Relaxed structures: VSe

The crystal structure of VSe was changed from rocksalt to R-3m, NiAs type or wurtzite. The composition was held, and the atoms and the lattice relaxed within each structure's symmetry.

VSe (Fm-3m), started as R-3m, spin-polarized, not the ground state, unstable to distortion according to a learned potential, relaxed in PBEsol (GPAW):
{"group": "Fm-3m", "cell": {"a": 5.212}, "sites": [["Se", "4b", 0, 0, 0.5], ["V", "4a", 0, 0, 0]]}

VSe (P63mc), spin-polarized, relaxed in PBEsol (GPAW):
{"group": "P6_3mc", "cell": {"a": 3.915, "c": 6.929}, "sites": [["Se", "2b", "1/3", "2/3", 0.3679], ["V", "2b", "1/3", "2/3", 0.0081]]}
